Ca2Ta2NiPd11 (I4/mmm)

This crystal was modelled from CaTaPd6 (P4/mmm) by replacing 8.33% of the Pd by Ni in an ordered pattern.

Structure relaxed by r2SCAN in the program VASP. Relaxed separately: PBEsol (VASP) and the machine-learned potential MACE-MPA-0.

Computing times, on virtual CPUs of a shared AMD EPYC server
Method | k-points | One run
r2SCAN (VASP) | 6×6×6 | 3.7 min on 8 CPUs
PBEsol (VASP) | 6×6×6 | 1.8 min on 6 CPUs
MACE-MPA-0 | n/a | under 1 s on 1 CPU
One run is the wall time to compute the 16-atom cell from scratch, at fixed geometry with those k-points, plus any analysis of its bands, orbitals and charges, which differs between methods.

The properties listed below are for a state with no moment on Ni. The density of states is a broadened average over interpolated bands, and can be 20% or more from the value at the Fermi level itself.

The crystal is tetragonal (I4/mmm). Its primitive cell in extended XYZ format, in Å:
16
Lattice="-3.9969 3.9969 0 -3.9969 -3.9969 0 3.9969 0 7.9666" pbc="T T T"
Ca 0 0 0
Ca -3.997 0 0
Ni -1.998 -1.998 0
Pd -1.998 1.998 0
Pd -1.998 -1.998 4
Pd -1.998 1.998 3.966
Pd -3.981 -1.998 2.114
Pd -4.013 1.998 2.114
Pd -0.016 1.998 5.853
Pd 0.016 -1.998 5.853
Pd -5.995 0.016 2.114
Pd -1.998 -0.016 2.114
Pd 1.998 -0.016 5.853
Pd -1.998 0.016 5.853
Ta 0 0 3.983
Ta -3.997 0 3.983

Property | r2SCAN | PBEsol | MACE-MPA-0
Formation energy (eV/atom) | −0.481 | −0.491 | −0.476
Volume per atom (Å³) | 15.91 | 15.49 | 16.40
Bulk modulus (GPa) | n/a | n/a | 145
Density of states within 0.4 eV of E_F (states/eV per atom) | 0.57 | 0.64 | n/a

It has no band gap in r2SCAN, and the states at the Fermi level are mainly Ni d and Pd d.

At 0 K, MACE-MPA-0 finds no imaginary vibration in a supercell of 64 atoms. Its r2SCAN energy of mixing from CaTaPd6 and CaTaNi6 in the P4/mmm structure is +42 meV/atom.